Relaxed structures: Mg2Sn

Hydrostatic pressure was applied to Mg2Sn. The atoms and the lattice relaxed at each pressure.

Mg2Sn (Fm-3m), at 1 GPa, relaxed in PBE (VASP):
{"group": "Fm-3m", "cell": {"a": 6.758}, "sites": [["Mg", "8c", 0.25, 0.25, 0.25], ["Sn", "4a", 0, 0, 0]]}

Mg2Sn (Fm-3m), at 1 GPa, relaxed in PBEsol (SIESTA):
{"group": "Fm-3m", "cell": {"a": 6.711}, "sites": [["Mg", "8c", 0.25, 0.25, 0.25], ["Sn", "4a", 0, 0, 0]]}

Mg2Sn (Fm-3m), at 2 GPa, relaxed in PBE (VASP):
{"group": "Fm-3m", "cell": {"a": 6.71}, "sites": [["Mg", "8c", 0.25, 0.25, 0.25], ["Sn", "4a", 0, 0, 0]]}

Mg2Sn (Fm-3m), at 2 GPa, relaxed in PBEsol (SIESTA):
{"group": "Fm-3m", "cell": {"a": 6.667}, "sites": [["Mg", "8c", 0.25, 0.25, 0.25], ["Sn", "4a", 0, 0, 0]]}

Mg2Sn (Fm-3m), at 3 GPa, relaxed in PBE (VASP):
{"group": "Fm-3m", "cell": {"a": 6.667}, "sites": [["Mg", "8c", 0.25, 0.25, 0.25], ["Sn", "4a", 0, 0, 0]]}

Mg2Sn (Fm-3m), at 3 GPa, relaxed in PBEsol (SIESTA):
{"group": "Fm-3m", "cell": {"a": 6.631}, "sites": [["Mg", "8c", 0.25, 0.25, 0.25], ["Sn", "4a", 0, 0, 0]]}
